Relaxed structures: NbGeCSi

Films of NbGeCSi with (11-20) faces were cut to different thicknesses. Each has the bulk's composition, and bare surfaces. Indices refer to the conventional cell of the ordered crystal (P3m1). The in-plane lattice was held at the bulk's, and all atoms relaxed.

NbGeCSi (P3m1), relaxed in PBE (CP2K):
{"group": "P3m1", "cell": {"a": 3.702, "c": 5.636}, "sites": [["C", "1a", 0, 0, 0.0856], ["Ge", "1c", "2/3", "1/3", 0.6324], ["Nb", "1c", "2/3", "1/3", 0.1095], ["Si", "1a", 0, 0, 0.4224]]}

The (11-20) surface of NbGeCSi (P3m1), 3.7 Å film, relaxed in PBEsol (GPAW):
8
Lattice="5.5457 0 0 0 6.3504 0 0 0 14.8336" pbc="T T F"
Ge 2.052 0.794 5.951
Nb 4.923 0.794 6.24
Si 3.198 2.381 7.417
C 5.077 2.381 7.417
Si 3.198 5.557 7.417
C 5.077 5.557 7.417
Nb 4.923 3.969 8.594
Ge 2.052 3.969 8.883

The (11-20) surface of NbGeCSi (P3m1), 3.7 Å film, relaxed in PBE (CP2K):
8
Lattice="5.6367 0 0 0 6.4117 0 0 0 14.8336" pbc="T T F"
Ge 2.118 0.801 5.913
Nb 5.012 0.801 6.238
Si 3.245 2.404 7.417
C 5.125 2.404 7.417
Si 3.245 5.61 7.417
C 5.125 5.61 7.417
Nb 5.012 4.007 8.595
Ge 2.118 4.007 8.92

The (11-20) surface of NbGeCSi (P3m1), 5.5 Å film, relaxed in PBEsol (GPAW):
12
Lattice="5.5457 0 0 0 6.3504 0 0 0 16.6672" pbc="T T F"
Ge 2.273 1.214 6.11
Si 3.171 5.265 6.413
Nb 4.947 0.99 6.562
C 5.022 5.393 6.731
Si 3.083 1.97 8.334
C 5.033 1.993 8.334
Ge 1.986 4.228 8.334
Nb 4.824 4.187 8.334
C 5.022 5.393 9.937
Nb 4.947 0.99 10.105
Si 3.171 5.265 10.254
Ge 2.273 1.214 10.557

The (11-20) surface of NbGeCSi (P3m1), 5.5 Å film, relaxed in PBE (CP2K):
12
Lattice="5.6367 0 0 0 6.4117 0 0 0 16.6672" pbc="T T F"
Ge 2.346 1.231 6.07
Si 3.227 5.298 6.356
Nb 5.021 0.993 6.554
C 5.071 5.444 6.721
Si 3.134 2.002 8.334
C 5.091 2.012 8.334
Nb 4.902 4.232 8.334
Ge 2.045 4.292 8.334
C 5.071 5.444 9.946
Nb 5.021 0.993 10.113
Si 3.227 5.298 10.312
Ge 2.346 1.231 10.597

The (11-20) surface of NbGeCSi (P3m1), 7.3 Å film, relaxed in PBEsol (GPAW):
16
Lattice="5.5457 0 0 0 6.3504 0 0 0 18.5008" pbc="T T F"
Ge 2.426 0.793 5.695
Nb 5.091 0.794 6.463
Si 3.09 2.208 7.616
Si 3.089 5.731 7.616
C 5.009 2.291 7.745
C 5.009 5.647 7.743
Ge 1.95 3.968 9.002
Nb 4.836 3.97 9.038
Ge 1.95 0.793 9.499
Nb 4.836 0.795 9.462
C 5.009 2.472 10.758
C 5.009 5.466 10.756
Si 3.089 2.556 10.885
Si 3.09 5.383 10.885
Nb 5.091 3.969 12.038
Ge 2.426 3.968 12.806

The (11-20) surface of NbGeCSi (P3m1), 7.3 Å film, relaxed in PBE (CP2K):
16
Lattice="5.6367 0 0 0 6.4117 0 0 0 18.5008" pbc="T T F"
Ge 2.503 0.8 5.631
Nb 5.18 0.801 6.453
Si 3.139 2.232 7.581
Si 3.142 5.784 7.581
C 5.055 2.307 7.737
C 5.058 5.704 7.734
Ge 2.002 4.011 9
Nb 4.922 4.007 9.024
Ge 2.002 0.806 9.501
Nb 4.922 0.801 9.477
C 5.058 2.498 10.766
C 5.055 5.513 10.764
Si 3.142 2.578 10.92
Si 3.139 5.437 10.92
Nb 5.18 4.007 12.048
Ge 2.503 4.006 12.87
